Orthorhombic CaLaCu4 from first principles

This crystal was modelled from CaLaAu4 (Imm2) by replacing Au by Cu.

r2SCAN: meta-GGA DFT, gave the structure
HSE06: hybrid DFT, relaxed for itself
PBEsol: plane-wave DFT, relaxed for itself
PET-OMat-S: machine-learned potential, relaxed for itself

Computing times, on virtual CPUs of a shared AMD EPYC server
Method | k-points | One run
r2SCAN | 10×10×10 | 2.9 min on 1 CPU
PBEsol | 10×10×10 | 96 s on 1 CPU
HISS | 8×8×8 | 1.8 min on 8 CPUs
HSE06 | 8×8×8 | 1.7 min on 8 CPUs
PET-OMat-S | n/a | under 1 s on 1 CPU
One run is the wall time to compute the 6-atom cell from scratch, at fixed geometry with those k-points, plus any analysis of its bands, orbitals and charges, which differs between methods.

HSE06 tends to make a metal's bands too wide and its moments too large, so a GGA is often nearer to measurement. The density of states is a broadened average over interpolated bands, and can be 20% or more from the value at the Fermi level itself.

The crystal is orthorhombic (Imm2). Its primitive cell in extended XYZ format, in Å:
6
Lattice="-2.1792 3.5728 3.6751 2.1792 -3.5728 3.6751 2.1792 3.5728 -3.6751" pbc="T T T"
Ca 0 0 0.02
La 2.179 0 3.034
Cu 0 1.35 4.593
Cu 2.179 2.222 0.918
Cu 0 2.214 2.177
Cu 0 4.931 2.177

At 0 K, r2SCAN finds no imaginary vibration at the zone centre.

Property | r2SCAN | HSE06 | PBEsol | PET-OMat-S
Formation energy (eV/atom) | −0.139 | −0.154 | −0.126 | −0.174
Volume per atom (Å³) | 19.08 | 20.02 | 18.43 | 19.38
Bulk modulus (GPa) | n/a | n/a | 70 | 58
Density of states at E_F (states/eV per atom) | 0.54 | 0.45 | 0.56 | n/a
Shear modulus (GPa) | n/a | n/a | 24 | 20
Debye temperature from elasticity (K) | n/a | n/a | 245 | 223
Highest phonon at Γ (cm⁻¹) | 194 | n/a | 199 | 189

It has no band gap in r2SCAN. It has none in HISS or HSE06 either.